CoIrF6 (P-3)

CoIrF6 was derived from CoIrF6 (R-3) by rearranging the Co and Ir atoms into a pattern of space group P-3.

Quantum ESPRESSO relaxed the cell in PBEsol, with GBRV 1.5 ultrasoft PBEsol pseudopotentials, cutoffs of 45 Ry for the orbitals and 360 Ry for the density, and Gaussian smearing of 0.1 eV. That geometry also served for GAM (VASP). A copy was also relaxed with the machine-learned potential PET-OMat-S.

Computing times, on virtual CPUs of a shared AMD EPYC server
Method | k-points | One run
PBEsol (Quantum ESPRESSO) | 7×7×2 | 7.6 min on 16 CPUs
GAM (VASP) | 7×7×2 | not given
PET-OMat-S | n/a | under 1 s on 1 CPU
One run is the wall time to compute the 24-atom cell from scratch, at fixed geometry with those k-points, plus any analysis of its bands, orbitals and charges, which differs between methods.

PBEsol often misses the gap of magnetic compounds like this one. GAM is a nonseparable gradient functional of the Minnesota family, made for molecules, including those with transition metals. The density of states is a broadened average over interpolated bands, and can be 20% or more from the value at the Fermi level itself. The spins were started parallel, and another order may lie lower.

Trigonal, P-3 (No. 147), with a = 4.914 Å, c = 13.467 Å
F 6g (0.0021, 0.3591, 0.2432), 6g (0.0023, 0.3325, 0.5860), 6g (0.2918, 0.3199, 0.0777)
Co 2d (1/3, 2/3, 0.1536), 1a (0, 0, 0)
Ir 1b (0, 0, 1/2), 2d (2/3, 1/3, 0.3277)

Formation energy (eV/atom): PBEsol gives −1.534
Spin moment per atom (μB): PBEsol gives 0.33, GAM gives 0.38
Volume per atom (Å³): PBEsol gives 11.74, PET-OMat-S gives 13.02
Bulk modulus (GPa): PET-OMat-S gives 32
Density of states within 0.4 eV of E_F (states/eV per atom): PBEsol gives 0.60, GAM gives 0.76

It has no band gap in PBEsol, and the states at the Fermi level are mainly Co d and Ir d. PBEsol+DMFT in the program w2dynamics has no result, as it moved more charge than its fixed density allows.

At 0 K, PET-OMat-S finds no imaginary vibration at the zone centre. In PBEsol another ordering, of space group R-3, lies 36 meV/atom lower.